Crystal record: Sr2ScBiO6 (I4/m)

Sr2ScBiO6 was derived from Sr2ScSbO6 (I4/m) by replacing Sb by Bi.

Method
Structure relaxed by r2SCAN in our DFT code. Also run on that structure: the hybrid HSE06 (our DFT code). Relaxed separately: PBEsol (our DFT code).

Computing times, on virtual CPUs of a shared AMD EPYC server
Method | k-points | One run
r2SCAN (our DFT code) | 6×6×6 | 39 s on 1 CPU
PBEsol (our DFT code) | 6×6×6 | 25 s on 1 CPU
r2SCAN+D3(BJ) (our DFT code) | 6×6×6 | 26 s on 1 CPU
TASK (VASP) | 6×6×6 | not given
HSE06 (our DFT code) | 3×3×3 | 37 s on 1 CPU
HISS+SOC (our DFT code) | 3×3×3 | 96 s on 2 CPUs
HSE06+BSE (VASP) | 6×6×6 | not given
One run is the wall time to compute the 10-atom cell from scratch, at fixed geometry with those k-points, plus any analysis of its bands, orbitals and charges, which differs between methods. The time of a method with +BSE in its name includes its semilocal bands and screening, but not the run whose gap it borrows.

A machine-learned potential finds that this structure, once disturbed, distorts and gains at least 17 meV per atom. Spin-orbit coupling is left out of the properties listed below, though the crystal holds Bi.

Structure
The crystal is tetragonal (I4/m). Its primitive cell in extended XYZ format, in Å:
10
Lattice="0.1178 -5.8237 0 5.8249 -0.0191 0 -2.9713 2.9214 4.0702" pbc="T T T"
O 1.484 -1.459 0
O 4.459 -4.384 0
O -0.325 -0.33 2.038
O 3.296 -2.591 2.032
O 1.425 1.449 3.607
O 1.547 -4.371 0.463
Sc 0 0 0
Sr 0.059 -2.912 2.035
Sr 2.912 -0.01 2.035
Bi 2.971 -2.921 0

Properties
Property | r2SCAN | HSE06 | PBEsol
Band gap (eV) | 2.59 | 3.67 | 2.05
Formation energy (eV/atom) | −2.671 | n/a | −2.512
Volume per atom (Å³) | 13.81 | n/a | 13.67
Mean static permittivity | 24.3 | n/a | 27.9
Harmonic-mean electron mass (m_e) | 0.539 | n/a | 0.526
Mean electronic permittivity | 4.37 | n/a | 4.88

In r2SCAN the gap is direct; the valence edge is mainly O p; the conduction edge is mainly O p, Bi s and Sc d. Excitons were added by the Bethe-Salpeter equation (HSE06+BSE, in VASP), on r2SCAN bands moved rigidly to the gap of HSE06. In tests, such excitons' binding energies lay 10 to 90% above those of published calculations. The ions are held still. In a polar crystal their screening weakens the real binding, at times severalfold if it is well under 1 eV. The equation's k-mesh and limited bands can put its refractive index 5% off, or 10% near the absorption edge. HSE06's gap is often 1 to 3 eV too narrow in a wide-gap crystal, and about 1 eV in a thin film, which puts the excitons too low by as much, and an index up to 15% too high. In HSE06+BSE, the lowest direct exciton's binding energy is 0.55 eV and the mean refractive index at 589 nm is 2.17. The binding energy counts from the smallest direct gap, and that exciton is dark or weak.

Experiment
A sample of this composition has been made, with a cell that fits P21/c (Kazin et al., 2001).

Stability
At 0 K, r2SCAN finds it unstable, with imaginary vibration at the zone centre (down to 84i cm⁻¹).